Relaxed structures from a DFT study of interstitial Al in InP (F-43m)

They can include metastable forms, forms that only their symmetry keeps from distorting, and reference structures, such as a clean host or a free molecule. Many lattices were held, and may come from another functional.

A supercell with the defect (1 Al, 32 In and 32 P atoms, charge +3), relaxed in r2SCAN:
65
Lattice="0 11.8937 0 -11.8937 0 0 0 0 11.8937" pbc="T T T"
Al -8.92 -0.001 0
In -2.974 2.986 0.001
In -8.921 3.159 0.001
In -5.935 5.946 0.001
In -0.014 5.946 0.001
In -8.921 8.732 0.001
In -2.974 8.906 0.001
In -5.761 11.892 0.001
In -0.188 11.892 0.001
P -10.325 1.407 1.405
P -7.513 10.488 1.405
P -4.428 1.518 1.516
P -7.402 4.492 1.516
P -1.485 4.46 1.476
P -10.436 7.404 1.516
P -4.46 7.435 1.476
P -1.516 10.377 1.516
In -2.974 -0.001 2.987
In -5.937 2.983 2.985
In -0.047 3.018 3.02
In -8.921 5.946 2.988
In -2.975 5.946 2.989
In -5.901 8.873 3.02
In -0.012 8.908 2.985
In -8.921 11.892 3.161
P -7.402 1.518 4.49
P -1.485 1.478 4.458
P -10.397 4.46 4.458
P -4.457 4.463 4.461
P -7.442 7.435 4.458
P -1.488 7.432 4.461
P -10.437 10.377 4.49
P -4.46 10.417 4.458
In -5.935 -0.001 5.948
In -0.014 -0.001 5.948
In -8.921 2.986 5.948
In -2.974 2.987 5.948
In -5.933 5.946 5.948
In -0.016 5.946 5.948
In -8.921 8.906 5.948
In -2.974 8.905 5.948
P -10.436 1.518 7.402
P -4.46 1.478 7.433
P -7.442 4.46 7.433
P -1.488 4.463 7.43
P -10.396 7.435 7.433
P -4.457 7.432 7.43
P -7.402 10.378 7.402
P -1.484 10.417 7.433
In -8.921 11.892 8.734
In -2.974 -0.001 8.908
In -5.901 3.018 8.875
In -0.012 2.984 8.91
In -8.921 5.946 8.908
In -2.974 5.946 8.906
In -5.936 8.908 8.91
In -0.047 8.872 8.875
P -1.516 1.518 10.375
P -10.436 4.492 10.375
P -4.46 4.46 10.415
P -7.402 7.404 10.375
P -1.485 7.435 10.415
P -4.428 10.377 10.375
P -7.513 1.407 10.486
P -10.326 10.488 10.486

A supercell with the defect (1 Al, 108 In and 108 P atoms, charge +3), relaxed in r2SCAN:
217
Lattice="0 17.8406 0 -17.8406 0 0 0 0 17.8406" pbc="T T T"
In -11.692 0 0
In -5.947 0 -0.001
In -0.203 -0.001 0.001
In -3.013 2.988 0.003
In -14.868 3.176 0
In -5.947 5.958 0
In -0.014 5.986 0.003
In -14.867 8.92 -0.001
In -8.91 8.921 0
In -2.984 8.92 0
In -11.88 11.854 0.003
In -5.947 11.883 0
In -14.868 14.664 0
In -8.881 14.854 0.003
Al -14.869 17.839 0.002
P -16.27 1.404 1.403
P -13.464 16.438 1.402
P -10.362 1.521 1.519
P -4.47 1.489 1.489
P -13.346 4.505 1.519
P -7.425 4.472 1.492
P -1.48 4.454 1.465
P -16.356 7.444 1.489
P -10.396 7.442 1.492
P -4.458 7.431 1.489
P -13.378 10.397 1.489
P -7.436 10.409 1.489
P -1.499 10.398 1.494
P -16.388 13.336 1.521
P -10.414 13.387 1.465
P -4.469 13.369 1.494
P -1.532 16.319 1.521
P -7.423 16.352 1.489
In -3.014 0.002 2.988
In -11.876 2.991 2.991
In -5.949 2.981 2.981
In -0.055 3.026 3.029
In -2.975 5.948 2.981
In -14.87 5.986 2.987
In -8.913 5.954 2.979
In -11.886 8.918 2.981
In -5.947 8.92 2.978
In -0.008 8.921 2.982
In -14.865 11.852 2.988
In -8.919 11.892 2.98
In -2.982 11.885 2.98
In -11.841 14.812 3.028
In -0.019 14.848 2.993
In -5.946 14.859 2.982
In -8.881 17.838 2.987
In -14.868 -0.001 3.176
P -13.347 1.52 4.504
P -7.426 1.492 4.471
P -1.481 1.464 4.455
P -16.332 4.454 4.454
P -10.398 4.469 4.468
P -4.457 4.46 4.46
P -13.375 7.442 4.471
P -7.432 7.436 4.463
P -1.487 7.43 4.461
P -16.361 10.398 4.472
P -10.407 10.41 4.46
P -4.463 10.404 4.464
P -13.403 13.386 4.455
P -7.437 13.38 4.461
P -1.497 13.37 4.47
P -16.388 16.319 4.505
P -4.469 16.347 4.472
P -10.414 16.375 4.453
In -2.975 2.98 5.949
In -0.007 5.948 5.949
In -11.886 11.892 5.949
In -8.919 14.86 5.949
In -5.947 0 5.957
In -0.015 0.002 5.988
In -14.87 2.988 5.987
In -8.913 2.98 5.954
In -11.887 5.954 5.954
In -5.945 5.951 5.95
In -14.867 8.92 5.958
In -8.916 8.922 5.95
In -2.978 8.918 5.951
In -5.949 11.889 5.951
In -0.007 11.885 5.955
In -14.865 14.852 5.988
In -2.982 14.86 5.955
In -11.879 17.838 5.986
P -16.356 1.489 7.444
P -10.396 1.493 7.441
P -4.458 1.488 7.432
P -13.374 4.472 7.441
P -7.431 4.464 7.435
P -1.487 4.46 7.431
P -16.356 7.431 7.432
P -10.403 7.436 7.435
P -4.461 7.434 7.434
P -13.378 10.409 7.431
P -7.433 10.406 7.434
P -1.491 10.404 7.436
P -16.361 13.369 7.443
P -10.407 13.38 7.431
P -4.463 13.376 7.436
P -1.499 16.347 7.443
P -13.378 16.352 7.444
P -7.436 16.351 7.431
In -14.867 0 8.92
In -8.91 0 8.92
In -2.984 0 8.921
In -11.885 2.982 8.917
In -5.947 2.979 8.92
In -0.007 2.981 8.923
In -14.867 5.958 8.92
In -8.915 5.952 8.921
In -2.977 5.951 8.919
In -11.888 8.92 8.92
In -5.946 8.921 8.92
In -0.006 8.92 8.921
In -14.867 11.883 8.921
In -8.916 11.89 8.919
In -2.978 11.889 8.922
In -11.886 14.859 8.923
In -5.947 14.862 8.92
In -0.008 14.859 8.919
P -13.377 1.49 10.396
P -7.435 1.489 10.409
P -1.498 1.493 10.399
P -16.359 4.472 10.398
P -10.406 4.461 10.409
P -4.462 4.464 10.404
P -13.378 7.432 10.409
P -7.432 7.435 10.405
P -1.49 7.436 10.405
P -16.356 10.409 10.409
P -10.403 10.405 10.405
P -4.461 10.406 10.406
P -13.375 13.37 10.399
P -7.432 13.377 10.405
P -1.487 13.38 10.411
P -10.395 16.348 10.398
P -16.356 16.352 10.397
P -4.458 16.351 10.409
In -11.878 0.004 11.853
In -5.946 0 11.883
In -14.863 2.989 11.854
In -8.917 2.982 11.891
In -2.981 2.98 11.886
In -11.885 5.949 11.891
In -5.947 5.952 11.889
In -0.006 5.954 11.886
In -14.867 8.921 11.883
In -8.915 8.92 11.889
In -2.977 8.922 11.89
In -11.887 11.887 11.886
In -5.945 11.89 11.89
In -0.007 11.892 11.892
In -14.87 14.854 11.854
In -8.913 14.861 11.886
In -2.975 14.86 11.893
In -0.014 17.838 11.854
P -16.386 1.521 13.335
P -13.346 16.321 13.335
P -10.412 1.467 13.386
P -4.468 1.493 13.369
P -13.4 4.454 13.386
P -7.435 4.461 13.379
P -1.495 4.469 13.372
P -16.359 7.442 13.369
P -10.406 7.432 13.379
P -4.462 7.436 13.377
P -13.374 10.399 13.369
P -7.431 10.405 13.377
P -1.487 10.41 13.381
P -16.333 13.387 13.387
P -10.398 13.372 13.372
P -4.458 13.38 13.381
P -7.425 16.348 13.369
P -1.48 16.375 13.387
In -14.868 -0.001 14.665
In -11.842 3.024 14.815
In -0.018 2.992 14.849
In -11.875 14.85 14.849
In -0.056 14.813 14.814
In -8.88 0.004 14.852
In -5.944 2.982 14.858
In -8.917 5.949 14.859
In -14.863 5.987 14.851
In -2.981 5.954 14.861
In -11.885 8.923 14.858
In -5.947 8.921 14.862
In -0.008 8.918 14.859
In -14.87 11.854 14.853
In -8.913 11.886 14.861
In -2.976 11.891 14.86
In -5.949 14.86 14.859
In -3.013 17.838 14.853
P -1.531 1.521 16.32
P -16.386 4.506 16.319
P -4.468 4.472 16.348
P -1.498 7.442 16.348
P -10.396 10.399 16.348
P -13.347 13.337 16.32
P -7.426 13.37 16.348
P -10.362 16.322 16.319
P -13.465 1.402 16.439
P -7.422 1.49 16.351
P -10.413 4.454 16.373
P -13.377 7.444 16.35
P -7.435 7.432 16.352
P -16.356 10.397 16.352
P -4.458 10.409 16.352
P -1.481 13.386 16.377
P -16.27 16.438 16.437
P -4.47 16.352 16.351
In -8.88 2.989 17.836
In -11.878 5.987 17.836
In -0.014 11.853 17.839
In -3.015 14.852 17.839

A supercell with the defect (1 Al, 32 In and 32 P atoms, charge +3), relaxed in HSE06 with r2SCAN's correction to the forces for the k-mesh:
65
Lattice="0 11.8446 0 -11.8446 0 0 0 0 11.8446" pbc="T T T"
Al -8.883 0 0
In -5.741 -0.001 0
In -2.962 2.971 0.001
In -8.884 3.141 0
In -5.913 5.921 0.001
In -0.01 5.922 0.001
In -8.884 8.701 0.001
In -2.962 8.873 0
In -0.183 11.843 0.001
P -10.288 1.406 1.404
P -7.477 10.439 1.405
P -4.413 1.51 1.509
P -1.479 4.443 1.468
P -7.373 4.47 1.509
P -10.392 7.375 1.509
P -4.44 7.404 1.468
P -1.508 10.336 1.509
In -2.962 -0.001 2.971
In -5.912 2.971 2.973
In -0.057 3.017 3.018
In -8.884 5.922 2.971
In -2.962 5.922 2.975
In -5.867 8.826 3.018
In -0.013 8.871 2.974
In -8.884 11.843 3.144
P -1.479 1.47 4.44
P -10.351 4.443 4.44
P -4.439 4.445 4.442
P -7.414 7.404 4.441
P -1.482 7.401 4.443
P -4.44 10.377 4.441
P -7.373 1.51 4.47
P -10.392 10.336 4.469
In -0.01 -0.001 5.923
In -8.885 2.971 5.923
In -2.962 2.973 5.922
In -5.91 5.921 5.923
In -0.014 5.922 5.923
In -8.884 8.873 5.923
In -2.962 8.87 5.923
In -5.913 11.843 5.923
P -10.393 1.511 7.374
P -4.441 1.47 7.402
P -7.413 4.442 7.402
P -1.482 4.445 7.399
P -10.351 7.404 7.401
P -4.438 7.401 7.399
P -7.373 10.335 7.374
P -1.479 10.377 7.401
In -8.884 0 8.702
In -5.867 3.016 8.828
In -0.057 8.827 8.828
In -0.013 2.972 8.873
In -8.885 5.921 8.874
In -2.962 5.921 8.871
In -5.912 8.87 8.873
In -2.962 11.843 8.874
P -1.509 1.51 10.334
P -10.393 4.471 10.334
P -7.373 7.374 10.334
P -4.413 10.335 10.334
P -7.476 1.407 10.437
P -4.441 4.442 10.375
P -1.48 7.404 10.375
P -10.288 10.439 10.438

A supercell with the defect (1 Al, 32 In and 32 P atoms, charge +3), relaxed in PBEsol with r2SCAN's correction to the forces for the k-mesh:
65
Lattice="0 11.8636 0 -11.8636 0 0 0 0 11.8636" pbc="T T T"
In -2.966 2.978 0
In -8.899 3.148 0
In -5.92 5.932 0
In -0.012 5.93 0.001
In -8.899 8.714 0.001
In -2.968 8.886 0.001
Al -8.899 11.861 0.001
In -5.75 11.862 0.001
In -0.183 11.862 0.001
P -10.308 1.414 1.41
P -7.483 10.452 1.411
P -4.416 1.516 1.512
P -1.481 4.449 1.473
P -7.382 4.481 1.512
P -10.412 7.385 1.514
P -4.448 7.416 1.472
P -1.513 10.349 1.514
In -5.922 2.975 2.976
In -0.047 3.008 3.013
In -8.899 5.93 2.979
In -2.967 5.931 2.98
In -5.889 8.85 3.013
In -0.014 8.883 2.979
In -2.968 11.862 2.979
In -8.899 11.862 3.149
P -1.483 1.473 4.449
P -10.371 4.449 4.447
P -4.446 4.451 4.449
P -7.425 7.415 4.449
P -4.449 10.391 4.447
P -7.383 1.515 4.478
P -1.486 7.412 4.452
P -10.412 10.349 4.478
In -5.92 0 5.932
In -8.898 2.978 5.932
In -2.966 2.98 5.932
In -5.918 5.931 5.932
In -0.014 5.931 5.933
In -8.899 8.885 5.933
In -2.967 8.884 5.933
In -0.013 11.862 5.934
P -10.41 1.516 7.382
P -4.447 1.474 7.413
P -7.423 4.45 7.413
P -1.484 4.452 7.411
P -10.37 7.416 7.414
P -4.445 7.413 7.41
P -7.381 10.351 7.382
P -1.481 10.391 7.414
In -8.899 11.862 8.715
In -2.966 0 8.886
In -5.887 3.01 8.853
In -0.012 2.976 8.887
In -8.898 5.932 8.886
In -2.966 5.931 8.884
In -5.921 8.885 8.886
In -0.047 8.85 8.855
P -1.512 1.515 10.348
P -10.41 4.481 10.347
P -7.382 7.386 10.348
P -4.417 10.351 10.347
P -4.447 4.45 10.389
P -1.483 7.415 10.391
P -10.309 10.452 10.449
P -7.486 1.412 10.451
